Relaxed structures: In2GaAlS6

Hydrostatic pressure was applied to In2GaAlS6. The atoms and the lattice relaxed at each pressure.

In2GaAlS6 (R3), at 1 GPa, relaxed in PBE (VASP):
{"group": "R3", "cell": {"a": 6.384, "c": 17.079}, "sites": [["Al", "3a", 0, 0, 0.3492], ["Ga", "3a", 0, 0, 0.8559], ["In", "3a", 0, 0, 0.1379], ["In", "3a", 0, 0, 0.6441], ["S", "9b", 0.0471, 0.3467, 0.4185], ["S", "9b", 0.0498, 0.6904, 0.9192]]}

In2GaAlS6 (R3), at 2 GPa, relaxed in PBE (VASP):
{"group": "R3", "cell": {"a": 6.362, "c": 16.989}, "sites": [["Al", "3a", 0, 0, 0.3491], ["Ga", "3a", 0, 0, 0.8554], ["In", "3a", 0, 0, 0.1377], ["In", "3a", 0, 0, 0.6436], ["S", "9b", 0.0474, 0.3467, 0.4187], ["S", "9b", 0.05, 0.6911, 0.9194]]}

In2GaAlS6 (R3), at 4 GPa, relaxed in PBE (VASP):
{"group": "R3", "cell": {"a": 6.321, "c": 16.823}, "sites": [["Al", "3a", 0, 0, 0.349], ["Ga", "3a", 0, 0, 0.8546], ["In", "3a", 0, 0, 0.1373], ["In", "3a", 0, 0, 0.6426], ["S", "9b", 0.048, 0.3465, 0.4191], ["S", "9b", 0.0505, 0.6924, 0.9197]]}
